Crystal record: K2TlBi3S6 (C2/m)

K2TlBi3S6 was built from TlBiS2 (R-3m) by replacing 66.7% of the Tl by K in an ordered pattern.

How was it computed?
Our DFT code relaxed the cell in r2SCAN, with our DFT code's soft PAW datasets, plane waves to 500 eV, Gaussian smearing of 0.02 eV. That geometry also served for the hybrid PBE0 (VASP). A copy was also relaxed with PBEsol (our DFT code).

Computing times, on virtual CPUs of a shared Intel Xeon (Granite Rapids) server
Method | k-points | One run
r2SCAN (our DFT code) | 4×4×4 | 2.4 min on 1 CPU
PBEsol (our DFT code) | 4×4×4 | 1.9 min on 1 CPU
PBE0 (VASP) | 2×2×2 | not given
One run is the wall time to compute the 12-atom cell from scratch, at fixed geometry with those k-points, plus any analysis of its bands, orbitals and charges, which differs between methods.

The PBE0 k-mesh misses a band edge, which was reached by a step of 0.24 eV along the r2SCAN bands. Spin-orbit coupling is left out of the properties listed below, though the crystal holds Bi and Tl. The formation energy's elemental references include the S8 molecule.

Where are the atoms?
Monoclinic, C2/m (No. 12), with a = 7.143 Å, b = 12.372 Å, c = 7.784 Å, β = 107.8°
S 4i (0.739, 0, 0.213), 8j (0.236, 0.1675, 0.211)
K 4h (0, 0.1667, 1/2)
Tl 2d (0, 1/2, 1/2)
Bi 2a (0, 0, 0), 4g (0, 0.3331, 0)

What does the calculation predict?
Property | r2SCAN | PBE0 | PBEsol
Band gap (eV) | 1.39 | 2.41 | 0.99
Formation energy (eV/atom) | −0.805 | n/a | −0.707
Volume per atom (Å³) | 27.29 | n/a | 26.44
Bulk modulus (GPa) | n/a | n/a | 44
Harmonic-mean electron mass (m_e) | 0.276 | n/a | 0.247
Harmonic-mean hole mass (m_e) | 0.53 | n/a | 0.49

In r2SCAN the gap is indirect; the valence edge is mainly S p; the conduction edge is mainly Bi p.

What is known of its stability?
At 0 K, r2SCAN finds no imaginary vibration at the zone centre.